Relaxed structures from a DFT study of interstitial W in BaTiO3 (P4mm)

They can include metastable forms and reference structures, such as a clean host or a free molecule. Learned potentials proposed many of the starting structures, and made any amorphous part.

A periodic cell (Ba12O36Ti12W, charge +6), relaxed in HSE06:
61
Lattice="-3.972 -7.944 -4.1134 3.972 -7.944 4.1134 -7.944 3.972 4.1134" pbc="T T T"
Ti -5.939 -5.926 -2.308
Ti -2.093 -5.833 -2.157
O -3.904 -9.813 -2.063
O -5.916 -7.898 -2.061
O -3.921 -5.959 -2.062
O -1.924 -3.953 -1.948
Ba -8.046 -4.083 -0.75
Ba -3.903 -7.864 -0.063
Ba -3.996 -3.918 -0.067
O -1.889 -13.859 -0.036
O -1.925 -9.852 0.042
O -5.977 -9.823 0.015
Ba -7.825 -7.766 -0.009
O -9.877 -5.908 0.057
Ba -0.021 -3.899 0.051
O -1.937 -1.913 0.13
O -2.029 -5.928 0.223
O -5.916 -5.815 0.189
Ba -0.024 -7.904 0.475
O -6.446 -2.44 0.598
Ti -2.026 -9.894 1.793
Ti -5.988 -9.838 1.78
Ti -7.749 -3.706 1.784
Ti -9.89 -5.974 1.867
Ti -1.803 -1.841 1.907
O -1.948 -11.949 1.988
O -3.976 -9.929 1.966
Ti -5.824 -6.003 1.961
Ti -2.029 -5.767 1.991
O -7.873 -5.62 2.036
O -4.042 -1.966 2.014
O -5.974 -0.044 2.011
O -7.865 -9.841 2.055
O -5.943 -7.864 2.052
O -9.802 -7.779 2.056
Ti 2.041 -5.972 2.134
O 0.127 -5.864 2.098
O -9.618 -3.861 2.084
O -1.963 -3.918 2.105
O 0.035 -9.943 2.164
O -1.983 -8.068 2.191
O -3.973 -5.871 2.15
W -5.811 -1.82 2.267
O -6.065 -3.923 2.52
O -7.919 -2.043 2.533
Ba 0.023 -3.909 3.947
Ba -7.848 -11.869 4.016
Ba -3.966 -7.984 4.012
Ba -7.901 -7.871 4.041
Ba 0.042 -7.893 4.04
Ba -3.96 -3.959 4.138
O -5.831 -1.838 4.109
O -1.997 -5.974 4.155
O -5.829 -9.905 4.313
O -5.957 -5.987 4.313
Ti -2.116 -5.873 5.924
O 0.099 -6.013 6.025
O -2.029 -3.969 6.017
Ti -5.976 -6.036 6.079
O -3.917 -5.966 6.177
O -5.875 -3.833 6.202

A periodic cell (Ba12O36Ti12W, charge +5, net moment 1 μB), relaxed in HSE06:
61
Lattice="-3.972 -7.944 -4.1134 3.972 -7.944 4.1134 -7.944 3.972 4.1134" pbc="T T T"
Ti -5.949 -5.891 -2.266
O -5.915 -7.935 -2.065
O -3.91 -5.939 -2.062
O -3.934 -9.892 -2.05
Ba -7.932 -3.934 -0.622
Ba -3.889 -7.885 -0.082
Ba -3.962 -3.92 -0.076
O -1.891 -13.839 -0.001
Ba -7.885 -7.825 -0.043
Ba -0.026 -3.971 -0.006
O -1.921 -9.853 0.096
O -5.955 -9.841 0.064
O -9.894 -5.921 0.081
O -5.896 -5.903 0.113
O -1.95 -1.954 0.142
O -1.962 -5.92 0.222
O -5.98 -2.012 0.271
Ba 0.04 -7.843 0.629
Ti -6.004 -9.828 1.834
Ti -2.02 -9.84 1.862
Ti -9.997 -6.044 1.862
Ti -5.814 -6.018 1.883
Ti -10.036 -1.862 1.861
Ti -1.871 -1.866 1.919
O -3.868 -13.914 1.983
O -1.917 -11.938 2.013
O -3.932 -9.878 1.998
O -7.886 -9.825 2.041
Ti -2.025 -5.782 1.997
O -9.864 -7.86 2.056
O -5.925 -7.874 2.059
O -3.97 -5.895 2.12
Ti 2.042 -5.933 2.135
O -7.904 -5.842 2.074
Ti -7.965 -3.981 2.084
O -9.821 -3.919 2.094
O -1.982 -3.936 2.133
O -4.019 -1.965 2.106
W -5.853 -1.864 2.106
O -9.867 0.013 2.111
O -5.96 -0.033 2.099
O 0.084 -9.911 2.167
O -1.966 -7.98 2.178
O 0.116 -5.852 2.153
O -6.033 -3.923 2.173
O -7.896 -2.052 2.16
Ba -7.885 -11.876 4.035
Ba -3.955 -7.935 4.028
Ba -0.002 -3.911 4.018
Ba 0.033 -7.888 4.107
Ba -7.921 -7.828 4.053
Ba -3.991 -3.936 4.119
O -5.929 -1.934 4.06
O -5.923 -9.878 4.209
O -1.991 -5.952 4.209
O -5.934 -5.919 4.312
Ti -2.083 -5.842 5.987
Ti -5.949 -6.011 6.082
O -2.005 -3.949 6.094
O -3.908 -5.955 6.215
O -5.86 -3.836 6.251

A periodic cell (Ba12O36Ti12W, charge +4, net moment 2 μB), relaxed in HSE06:
61
Lattice="-3.972 -7.944 -4.1134 3.972 -7.944 4.1134 -7.944 3.972 4.1134" pbc="T T T"
Ti -5.941 -5.987 -2.211
O -5.881 -7.855 -2.077
O -3.919 -9.886 -2.041
O -3.913 -5.918 -2.049
O -1.946 -3.946 -1.994
Ba -7.95 -3.948 -0.633
Ba -3.886 -7.917 -0.085
Ba -3.973 -3.922 -0.078
O -1.884 -13.831 0
Ba -7.91 -7.853 -0.049
Ba -0.009 -3.978 -0.003
O -1.914 -9.852 0.107
O -5.954 -9.835 0.058
O -9.897 -5.92 0.087
O -5.901 -5.92 0.061
O -1.945 -1.956 0.141
O -1.964 -5.919 0.213
O -5.993 -2.005 0.254
Ba 0.045 -7.858 0.634
Ti -5.992 -9.864 1.83
Ti -5.832 -6.019 1.849
Ti -1.984 -9.899 1.876
Ti -10.001 -6.024 1.874
Ti -1.959 -1.966 1.92
Ti -10.022 -1.852 1.873
O -3.872 -13.89 1.971
O -1.921 -11.861 2.026
O -3.952 -9.86 2.007
O -7.908 -9.831 2.037
Ti -2.036 -5.861 1.983
O -9.859 -7.869 2.064
O -5.939 -7.867 2.054
O -3.968 -5.909 2.1
O -7.894 -5.818 2.072
O -5.983 -3.982 2.14
O -9.796 -3.929 2.098
Ti -7.91 -3.933 2.071
O -1.968 -3.918 2.124
W -5.876 -1.885 2.1
O -3.924 -1.906 2.081
O -5.932 0.059 2.082
O 0.047 -9.894 2.177
O -1.971 -7.915 2.178
O 2.079 -7.825 2.153
O 0.113 -5.858 2.155
Ti 2.054 -5.926 2.21
O -7.963 -2.01 2.156
Ba -3.96 -7.942 4.023
Ba 0 -3.921 4.027
O -5.931 -1.948 4.009
Ba -7.878 -11.895 4.054
Ba 0.013 -7.909 4.124
Ba -7.912 -7.823 4.06
Ba -3.984 -3.937 4.11
O -5.939 -9.867 4.216
O -2.008 -5.933 4.21
O -5.936 -5.914 4.326
Ti -2.069 -5.923 5.988
Ti -5.913 -5.987 6.093
O -2.013 -3.923 6.099
O -3.94 -5.939 6.222

A periodic cell (Ba12O36Ti12W, charge +3, net moment 1 μB), relaxed in HSE06:
61
Lattice="-3.972 -7.944 -4.1134 3.972 -7.944 4.1134 -7.944 3.972 4.1134" pbc="T T T"
Ti -5.937 -5.983 -2.213
O -5.879 -7.858 -2.081
O -3.873 -9.857 -2.042
O -3.916 -5.934 -2.045
O -1.988 -3.933 -1.99
Ba -7.998 -3.99 -0.625
Ba -7.926 -7.87 -0.06
Ba -3.891 -7.919 -0.083
Ba -3.975 -3.937 -0.072
O -1.88 -13.826 0.001
O -5.944 -9.834 0.045
O -5.912 -5.937 0.049
Ba -0.013 -3.966 0.015
O -1.916 -9.858 0.134
O -9.882 -5.902 0.072
O -1.941 -1.956 0.137
O -1.96 -5.932 0.221
O -6.004 -2.016 0.243
Ba 0.003 -7.895 0.633
Ti -6.009 -9.873 1.829
Ti -5.881 -6.004 1.841
Ti -2.003 -9.911 1.908
Ti -9.96 -5.975 1.876
Ti -2.001 -1.959 1.93
Ti -10.001 -1.9 1.871
O -3.872 -13.899 1.959
O -1.932 -11.88 2.042
O -3.956 -9.874 2.021
O -7.908 -9.83 2.021
Ti -2.076 -5.864 1.996
O -5.95 -7.872 2.055
O -9.832 -7.836 2.06
O -3.95 -5.954 2.102
O -7.858 -5.753 2.072
O -5.834 -4.02 2.109
O -9.728 -3.896 2.102
O -1.958 -3.929 2.127
Ti -7.749 -3.781 2.064
O -8.003 -1.871 2.128
W -5.917 -1.931 2.097
O -3.889 -1.917 2.077
O -5.95 0.089 2.078
O 0.03 -9.898 2.197
O -1.972 -7.938 2.198
O 2.066 -7.808 2.152
O 0.134 -5.857 2.15
Ti 2.031 -5.936 2.201
Ba -3.98 -7.951 4.025
Ba 0.004 -3.911 4.016
O -5.945 -1.962 4.005
Ba -7.892 -11.905 4.05
Ba -0.001 -7.923 4.136
Ba -7.915 -7.828 4.058
Ba -3.987 -3.953 4.117
O -5.956 -9.874 4.208
O -2.009 -5.936 4.202
O -5.951 -5.914 4.334
Ti -2.078 -5.976 5.989
Ti -5.926 -6.025 6.106
O -2.025 -3.902 6.09
O -3.956 -5.936 6.222

A periodic cell (Ba12O36Ti12W, charge +2), relaxed in HSE06:
61
Lattice="-3.972 -7.944 -4.1134 3.972 -7.944 4.1134 -7.944 3.972 4.1134" pbc="T T T"
W -3.57 -7.551 -2.317
Ti -6.041 -5.853 -2.217
O -2.001 -11.874 -2.061
O -7.897 -5.983 -2.05
O -3.794 -9.583 -2.038
O -5.599 -7.796 -2.002
Ti -1.946 -5.914 -1.806
O -4.091 -5.74 -1.848
Ba -3.933 -11.848 -0.081
Ba 0 -7.984 0.012
Ba -8.028 -3.928 -0.041
O -1.915 -1.929 0.046
O -1.973 -13.849 0.106
O -5.859 -9.849 0.053
O -9.858 -5.966 0.062
Ba -4.006 -3.938 0.06
O -5.926 -1.977 0.123
O -1.985 -9.958 0.242
O -5.98 -5.952 0.235
O -1.94 -5.9 0.156
Ba -3.961 -7.903 0.501
Ti -5.976 -9.93 1.813
Ti -9.814 -6.044 1.858
Ti -1.976 -1.976 1.873
Ti -6.034 -1.934 1.931
Ti -1.985 -10.005 2.004
Ti -1.927 -5.976 2.043
Ti -6.021 -5.874 2.002
O 0.036 -5.873 2.047
O -5.869 0.024 2.014
O 1.985 -11.853 2.069
O 0.01 -9.954 2.111
O -7.906 -6.014 2.128
O -5.935 -3.952 2.13
O -1.84 -3.815 2.074
O -7.863 -1.928 2.063
O -3.798 -1.873 2.059
O -2.035 -11.887 2.162
O -3.994 -9.935 2.193
O -5.951 -8.03 2.198
O -1.918 -7.868 2.152
O -3.88 -5.89 2.161
O -9.693 -4.097 2.215
Ba -3.952 -3.938 3.945
Ba -7.93 -8.056 4.041
Ba 0.058 -7.941 4.025
Ba -3.905 0.024 4.014
Ba -7.913 0.084 4.03
Ba -3.985 -7.951 4.087
O -1.87 -5.935 4.111
O -5.968 -1.889 4.107
O -5.997 -5.989 4.187
O -6.41 -10.362 4.575
Ti -1.949 -6.008 5.925
Ti -6.018 -1.956 5.897
Ti -6.078 -6.075 5.979
O -3.864 -6.065 5.997
O -1.924 -3.977 6.05
O -6.067 -3.877 6.008
O -3.969 -1.944 6.022
Ba -4.072 -4.07 7.382

A periodic cell (Ba12O36Ti12W, charge +2, net moment 4 μB), relaxed in HSE06:
61
Lattice="-3.972 -7.944 -4.1134 3.972 -7.944 4.1134 -7.944 3.972 4.1134" pbc="T T T"
Ti -6.039 -5.884 -2.199
O -1.975 -11.914 -2.033
O -3.959 -9.965 -1.991
O -5.97 -7.945 -1.974
W -3.943 -7.944 -2.05
O -1.921 -7.948 -1.966
O -7.927 -5.956 -2.02
O -1.985 -3.974 -2.024
O -3.977 -5.923 -1.948
Ba -7.97 -3.966 -0.052
Ba -3.966 -11.864 -0.028
Ba -0.037 -7.935 -0.021
Ba -3.981 -4.019 -0.013
O -1.98 -13.897 0.138
O -5.915 -9.894 0.137
O -9.918 -5.96 0.114
O -5.938 -2.014 0.146
O -1.981 -1.993 0.128
O -1.987 -9.93 0.21
O -5.962 -5.959 0.204
O -1.981 -5.953 0.205
Ba -3.95 -7.904 0.654
Ti -5.967 -9.93 1.921
Ti -9.858 -6.037 1.893
Ti -2.068 -2.061 1.918
Ti -5.976 -1.983 1.93
Ti -9.872 -1.928 1.914
Ti -1.946 -9.97 1.993
O 1.923 -7.942 1.998
Ti -6.007 -5.893 1.993
Ti -1.912 -5.919 2.002
O -1.991 -11.931 2.135
O 0.012 -9.976 2.125
O -7.958 -5.975 2.12
O 0.022 -5.913 2.101
O -5.99 -3.961 2.137
O -1.977 -3.955 2.127
O -7.941 -1.952 2.087
O -3.957 -2.007 2.103
O -5.92 0.004 2.07
O -3.964 -9.954 2.18
O -5.984 -7.969 2.175
O -1.923 -7.941 2.195
O -3.976 -5.913 2.201
Ba -7.955 -7.987 4.044
Ba -3.988 -3.978 4.025
Ba -7.946 0.037 4.033
Ba 0.031 -7.957 4.051
Ba -3.965 -7.937 4.124
Ba -3.937 -0.005 4.067
O -6.023 -5.981 4.213
O -1.921 -5.957 4.202
O -5.989 -1.944 4.189
O -5.989 -9.958 4.254
Ti -6.035 -6.003 5.985
Ti -1.959 -6.005 5.981
Ti -6.003 -1.955 5.964
O -3.954 -6.01 6.104
O -1.95 -3.982 6.144
O -3.985 -1.967 6.125
Ba -4.001 -4.002 7.588

A periodic cell (Ba12O36Ti12W, charge +6), relaxed in DD-RSH-CAM:
61
Lattice="-3.972 -7.944 -4.1134 3.972 -7.944 4.1134 -7.944 3.972 4.1134" pbc="T T T"
Ti -5.93 -5.92 -2.331
Ti -2.09 -5.84 -2.152
O -3.905 -9.807 -2.068
O -5.907 -7.895 -2.074
O -3.921 -5.957 -2.064
O -1.926 -3.954 -1.945
Ba -8.049 -4.09 -0.744
Ba -3.902 -7.85 -0.058
Ba -3.997 -3.921 -0.07
O -1.878 -13.855 -0.045
O -1.93 -9.854 0.024
O -5.975 -9.816 -0.002
Ba -7.816 -7.748 -0.015
O -9.878 -5.905 0.062
Ba -0.028 -3.895 0.055
O -1.937 -1.913 0.135
O -2.034 -5.926 0.249
O -5.91 -5.803 0.232
Ba -0.038 -7.899 0.488
O -6.472 -2.475 0.636
Ti -2.032 -9.91 1.769
Ti -5.988 -9.827 1.757
Ti -7.739 -3.705 1.799
Ti -9.885 -5.968 1.869
Ti -1.794 -1.821 1.908
O -1.945 -11.955 1.981
O -3.98 -9.943 1.952
O -7.85 -9.84 2.042
O -5.934 -7.87 2.046
Ti -5.823 -6.002 1.986
Ti -2.048 -5.739 2.009
O -7.874 -5.614 2.035
O -4.063 -1.967 2.014
O -5.98 -0.048 2.008
O 0.046 -9.957 2.147
O -9.797 -7.77 2.054
Ti 2.038 -5.966 2.132
O 0.141 -5.857 2.102
O -9.61 -3.855 2.078
O -1.967 -3.913 2.108
O -1.983 -8.118 2.199
O -3.971 -5.867 2.165
W -5.82 -1.815 2.279
O -6.08 -3.928 2.546
O -7.927 -2.055 2.546
Ba 0.022 -3.908 3.949
Ba -7.841 -11.866 3.999
Ba -3.964 -7.995 4.006
Ba -7.893 -7.873 4.03
Ba 0.047 -7.896 4.031
O -1.998 -5.979 4.147
Ba -3.97 -3.956 4.148
O -5.834 -1.829 4.113
O -5.828 -9.897 4.331
O -5.952 -6.001 4.313
Ti -2.12 -5.87 5.913
O 0.116 -6.013 6.016
O -2.03 -3.98 6.004
Ti -5.979 -6.053 6.073
O -3.912 -5.967 6.166
O -5.878 -3.817 6.193

A periodic cell (Ba12O36Ti12W, charge +5, net moment 1 μB), relaxed in DD-RSH-CAM:
61
Lattice="-3.972 -7.944 -4.1134 3.972 -7.944 4.1134 -7.944 3.972 4.1134" pbc="T T T"
Ti -5.943 -5.896 -2.276
O -3.932 -9.89 -2.056
O -5.908 -7.934 -2.074
O -3.906 -5.937 -2.074
Ba -7.931 -3.942 -0.617
Ba -3.88 -7.879 -0.086
Ba -3.959 -3.924 -0.082
O -1.886 -13.834 -0.006
Ba -7.875 -7.824 -0.049
Ba -0.03 -3.981 -0.007
O -1.921 -9.85 0.101
O -5.952 -9.837 0.068
O -9.899 -5.929 0.077
O -5.886 -5.904 0.118
O -1.95 -1.961 0.15
O -1.963 -5.918 0.259
O -5.983 -2.019 0.288
Ba 0.037 -7.836 0.65
Ti -6.005 -9.82 1.831
Ti -10.036 -1.862 1.844
Ti -2.02 -9.845 1.857
Ti -9.996 -6.047 1.853
Ti -5.813 -6.015 1.877
Ti -1.859 -1.869 1.919
O -3.856 -13.91 1.982
O -1.917 -11.94 2.012
O -3.932 -9.885 2
O -7.885 -9.823 2.035
Ti -2.038 -5.774 2.018
O -9.863 -7.855 2.051
O -5.922 -7.871 2.051
O -3.973 -5.891 2.127
Ti 2.045 -5.926 2.148
O -7.908 -5.838 2.057
Ti -7.964 -3.982 2.097
O -9.822 -3.916 2.073
O -1.984 -3.928 2.137
O -4.027 -1.965 2.111
W -5.85 -1.861 2.108
O -9.87 0.009 2.105
O -5.964 -0.041 2.099
O 0.089 -9.918 2.163
O -1.971 -7.998 2.185
O 0.123 -5.846 2.162
O -6.043 -3.93 2.174
O -7.906 -2.063 2.158
Ba -7.887 -11.876 4.028
Ba -3.954 -7.933 4.023
Ba -7.922 -7.818 4.042
Ba -0.001 -3.907 4.021
O -5.932 -1.937 4.049
Ba 0.033 -7.892 4.106
Ba -3.999 -3.931 4.124
O -5.925 -9.869 4.203
O -1.997 -5.952 4.219
O -5.935 -5.921 4.323
Ti -2.09 -5.836 5.993
Ti -5.948 -6.022 6.08
O -2.006 -3.957 6.096
O -3.91 -5.952 6.211
O -5.859 -3.822 6.251

A periodic cell (Ba12O36Ti12W, charge +4, net moment 2 μB), relaxed in DD-RSH-CAM:
61
Lattice="-3.972 -7.944 -4.1134 3.972 -7.944 4.1134 -7.944 3.972 4.1134" pbc="T T T"
Ti -5.941 -6.01 -2.155
O -5.868 -7.854 -2.076
O -3.912 -9.896 -2.045
O -3.887 -5.917 -2.045
O -1.936 -3.946 -1.998
Ba -7.957 -3.942 -0.612
Ba -3.865 -7.935 -0.084
Ba -3.968 -3.929 -0.081
O -1.862 -13.816 0.02
Ba -7.927 -7.879 -0.049
O -5.888 -5.938 0.012
Ba -0.013 -4.008 -0.004
O -5.952 -9.841 0.062
O -1.898 -9.834 0.129
O -9.908 -5.931 0.069
O -1.933 -1.972 0.146
O -5.985 -1.988 0.207
O -1.95 -5.921 0.261
Ba 0.052 -7.839 0.673
Ti -6.015 -9.875 1.834
Ti -5.842 -6.029 1.801
Ti -10.022 -1.861 1.841
Ti -2.002 -9.906 1.891
Ti -10.011 -6.039 1.858
Ti -1.966 -1.996 1.924
O -3.815 -13.886 1.987
O -1.913 -11.818 2.04
O -3.937 -9.856 2.012
O -7.893 -9.822 2.032
O -5.933 -7.852 2.034
Ti -2.065 -5.876 2.017
O -7.886 -5.829 2.028
O -9.854 -7.852 2.06
O -3.981 -5.9 2.093
Ti -7.925 -3.956 2.104
O -6.003 -3.992 2.068
O -9.803 -3.922 2.062
O -1.971 -3.908 2.131
O -7.969 -2.034 2.097
W -5.877 -1.883 2.05
O -3.916 -1.904 2.058
O -5.927 0.069 2.061
O 0.084 -9.882 2.197
O -1.965 -7.885 2.203
O 2.091 -7.793 2.174
O 0.146 -5.844 2.18
Ti 2.047 -5.928 2.284
O -5.942 -1.96 3.923
Ba -3.972 -7.934 4.02
Ba -0.009 -3.921 4.043
Ba -7.889 -11.907 4.068
Ba -7.917 -7.804 4.059
Ba -4.015 -3.932 4.108
O -5.953 -9.855 4.195
Ba 0.008 -7.901 4.152
O -2.018 -5.914 4.23
O -5.941 -5.902 4.354
Ti -2.116 -5.927 6.012
Ti -5.945 -6.016 6.111
O -2.015 -3.913 6.107
O -3.93 -5.931 6.224

A periodic cell (Ba12O36Ti12W, charge +3, net moment 1 μB), relaxed in DD-RSH-CAM:
61
Lattice="-3.972 -7.944 -4.1134 3.972 -7.944 4.1134 -7.944 3.972 4.1134" pbc="T T T"
Ti -5.934 -5.991 -2.193
O -5.876 -7.859 -2.089
O -3.854 -9.863 -2.05
O -3.905 -5.934 -2.043
O -1.985 -3.941 -1.988
Ba -8 -3.985 -0.621
Ba -3.875 -7.932 -0.097
Ba -3.976 -3.937 -0.07
O -1.867 -13.818 0.012
O -5.943 -9.832 0.042
O -5.903 -5.95 0.027
Ba -0.014 -3.986 0.02
O -9.883 -5.907 0.054
O -1.931 -1.967 0.143
O -1.905 -9.85 0.155
O -6.002 -2.009 0.229
O -1.954 -5.937 0.258
Ba 0.004 -7.889 0.655
Ti -6.023 -9.882 1.824
Ti -5.885 -6.01 1.812
Ti -10.005 -1.905 1.849
Ti -2.011 -9.915 1.919
Ti -9.96 -5.983 1.857
Ti -2.006 -1.972 1.937
O -3.844 -13.895 1.962
O -1.929 -11.867 2.049
O -3.951 -9.87 2.019
O -7.899 -9.819 2.013
O -5.949 -7.858 2.036
Ti -2.099 -5.866 2.019
O -7.85 -5.75 2.045
O -9.82 -7.823 2.059
O -3.96 -5.949 2.097
O -5.853 -4.033 2.086
O -9.723 -3.895 2.08
O -1.959 -3.929 2.133
Ti -7.754 -3.785 2.083
O -8.015 -1.886 2.111
W -5.917 -1.93 2.078
O -3.873 -1.92 2.064
O -5.954 0.104 2.061
O 0.044 -9.894 2.207
O -1.973 -7.931 2.208
O 2.071 -7.785 2.164
Ti 2.032 -5.936 2.249
O 0.162 -5.849 2.163
Ba -3.988 -7.95 4.02
Ba 0.001 -3.906 4.022
O -5.949 -1.967 3.966
Ba -3.969 0.058 4.04
Ba -7.892 -11.91 4.058
Ba -0.009 -7.924 4.147
Ba -7.915 -7.815 4.056
Ba -4.008 -3.957 4.118
O -5.964 -9.863 4.199
O -2.017 -5.925 4.208
O -5.958 -5.912 4.371
Ti -2.107 -5.981 5.997
Ti -5.943 -6.042 6.131
O -2.023 -3.883 6.089
O -3.954 -5.935 6.226

A periodic cell (Ba12O36Ti12W, charge +2, net moment 4 μB), relaxed in DD-RSH-CAM:
61
Lattice="-3.972 -7.944 -4.1134 3.972 -7.944 4.1134 -7.944 3.972 4.1134" pbc="T T T"
Ti -6.041 -5.883 -2.202
O -1.973 -11.913 -2.04
O -3.952 -9.971 -2.002
O -5.982 -7.945 -1.984
W -3.951 -7.946 -2.039
O -1.924 -7.944 -1.978
O -7.927 -5.954 -2.024
O -3.97 -5.919 -1.959
O -1.984 -3.975 -2.031
Ba -7.971 -3.965 -0.055
Ba -3.963 -11.858 -0.029
Ba -0.046 -7.933 -0.024
Ba -3.981 -4.026 -0.013
O -1.984 -13.892 0.148
O -5.916 -9.895 0.147
O -9.912 -5.964 0.12
O -1.985 -1.999 0.14
O -1.984 -9.932 0.227
O -5.964 -5.958 0.221
O -1.978 -5.949 0.223
O -5.938 -2.016 0.153
Ba -3.945 -7.9 0.661
Ti -5.97 -9.931 1.919
Ti -9.856 -6.039 1.886
Ti -2.069 -2.062 1.919
Ti -5.974 -1.985 1.93
Ti -9.867 -1.922 1.907
Ti -1.944 -9.975 1.998
O 1.924 -7.943 1.995
Ti -6.014 -5.891 1.999
Ti -1.908 -5.913 2.009
O -1.99 -11.933 2.137
O 0.016 -9.98 2.122
O -7.963 -5.974 2.121
O 0.026 -5.91 2.099
O -5.994 -3.96 2.138
O -1.976 -3.953 2.132
O -7.943 -1.95 2.084
O -3.957 -2.012 2.102
O -5.92 0.005 2.063
O -3.964 -9.951 2.176
O -5.983 -7.972 2.17
O -1.923 -7.941 2.195
O -3.977 -5.914 2.201
Ba -7.958 -7.991 4.038
Ba 0.033 -7.959 4.047
Ba -3.991 -3.98 4.024
Ba -7.949 0.041 4.03
Ba -3.961 -7.935 4.123
Ba -3.933 -0.007 4.063
O -6.027 -5.983 4.217
O -1.917 -5.956 4.204
O -5.991 -1.943 4.193
O -5.983 -9.952 4.26
Ti -6.039 -6.004 5.98
Ti -1.954 -6.006 5.975
Ti -6.005 -1.953 5.959
O -3.95 -6.01 6.101
O -1.953 -3.982 6.144
O -3.986 -1.971 6.125
Ba -4.003 -4.005 7.579

A periodic cell (Ba12O36Ti12W, charge +2), relaxed in DD-RSH-CAM:
61
Lattice="-3.972 -7.944 -4.1134 3.972 -7.944 4.1134 -7.944 3.972 4.1134" pbc="T T T"
W -3.571 -7.553 -2.315
Ti -6.039 -5.853 -2.217
O -7.898 -5.983 -2.053
O -3.792 -9.584 -2.047
O -5.6 -7.795 -2.01
Ti -1.951 -5.913 -1.803
O -4.101 -5.749 -1.844
Ba -3.927 -11.844 -0.089
Ba -7.871 -7.916 -0.101
O -5.858 -9.849 0.045
Ba -0.006 -7.986 0.016
Ba -8.032 -3.923 -0.04
O -1.914 -1.923 0.045
O -1.979 -13.843 0.12
O -9.851 -5.971 0.072
Ba -4.011 -3.945 0.062
O -5.929 -1.981 0.128
O -1.944 -5.903 0.156
O -1.983 -9.961 0.263
O -5.982 -5.951 0.259
Ba -3.96 -7.896 0.514
Ti -5.974 -9.929 1.793
Ti -9.813 -6.045 1.855
Ti -1.976 -1.978 1.867
Ti -6.048 -1.928 1.933
Ti -1.99 -10.019 2.014
O -9.94 -7.907 2.044
Ti -1.921 -5.979 2.042
Ti -6.031 -5.867 2.015
O 0.042 -5.87 2.035
O -5.868 0.024 2.005
O 1.981 -11.85 2.074
O 0.012 -9.953 2.114
O -7.907 -6.009 2.135
O -5.939 -3.953 2.131
O -1.843 -3.808 2.068
O -7.865 -1.929 2.066
O -3.791 -1.877 2.054
O -2.034 -11.888 2.169
O -3.993 -9.936 2.19
O -5.953 -8.043 2.197
O -1.913 -7.856 2.153
O -3.87 -5.885 2.164
O -9.704 -4.108 2.219
Ba -3.956 -3.944 3.944
Ba -7.925 -8.063 4.038
Ba 0.058 -7.944 4.02
Ba -7.921 0.086 4.02
Ba -3.987 -7.946 4.091
O -1.859 -5.932 4.106
O -5.964 -1.886 4.099
O -6.002 -5.991 4.196
O -6.412 -10.366 4.601
Ti -1.94 -6.005 5.909
Ti -6.018 -1.954 5.881
Ti -6.091 -6.082 5.984
O -3.844 -6.064 5.998
O -1.92 -3.973 6.042
O -6.07 -3.867 6.006
O -3.963 -1.948 6.012
Ba -4.068 -4.063 7.372

A periodic cell (Ba12O36Ti12W, charge +3, net moment 1 μB), relaxed in DD-RSH-CAM:
61
Lattice="-3.972 -7.944 -4.1134 3.972 -7.944 4.1134 -7.944 3.972 4.1134" pbc="T T T"
Ti -5.928 -5.955 -2.264
O -5.894 -7.887 -2.058
O -3.929 -9.865 -2.048
O -3.921 -5.927 -2.044
O -1.952 -3.973 -1.988
Ba -7.947 -3.954 -0.641
Ba -3.883 -7.894 -0.073
Ba -7.887 -7.822 -0.054
Ba -3.965 -3.923 -0.075
Ba -0.024 -3.957 -0.023
O -1.898 -13.854 0.066
O -5.936 -9.84 0.058
O -1.923 -9.843 0.113
O -9.906 -5.888 0.066
O -5.894 -5.912 0.127
O -1.97 -5.915 0.232
O -1.95 -1.981 0.16
O -5.989 -2.013 0.27
Ba 0.053 -7.852 0.639
Ti -5.984 -9.871 1.826
Ti -1.975 -9.887 1.871
Ti -10.007 -5.999 1.86
Ti -5.811 -6.025 1.897
Ti -1.945 -1.912 1.932
Ti -10.029 -1.835 1.873
O -3.886 -13.889 1.986
O -1.932 -11.879 2.028
O -7.88 -9.857 2.016
O -3.952 -9.875 2.011
Ti -1.988 -5.822 2.002
O -5.939 -7.879 2.058
O -9.877 -7.79 2.052
O -3.968 -5.912 2.127
O -7.909 -5.804 2.069
O -9.797 -3.913 2.102
Ti -7.92 -3.932 2.077
O -1.972 -3.925 2.139
W -5.865 -1.881 2.1
O -3.919 -1.904 2.097
O -5.911 0.068 2.081
O 0.022 -9.92 2.151
O -1.97 -7.956 2.177
O 2.065 -8.012 2.16
O 0.027 -5.868 2.167
O -6.002 -3.976 2.17
O -7.963 -2.018 2.155
Ba -3.956 -7.947 4.027
Ba -7.926 -7.825 4.043
Ba 0.013 -3.919 4.014
O -5.933 -1.927 4.002
Ba 0.03 -7.905 4.12
Ba -3.972 -3.946 4.101
O -5.943 -9.868 4.22
O -2.008 -5.937 4.217
O -5.935 -5.951 4.294
Ti -2.055 -5.936 5.992
Ti -5.904 -5.932 6.075
O -2.003 -3.921 6.09
O -3.922 -5.97 6.205
Ti -5.876 -1.909 6.204
Ba -3.928 -3.939 8.137
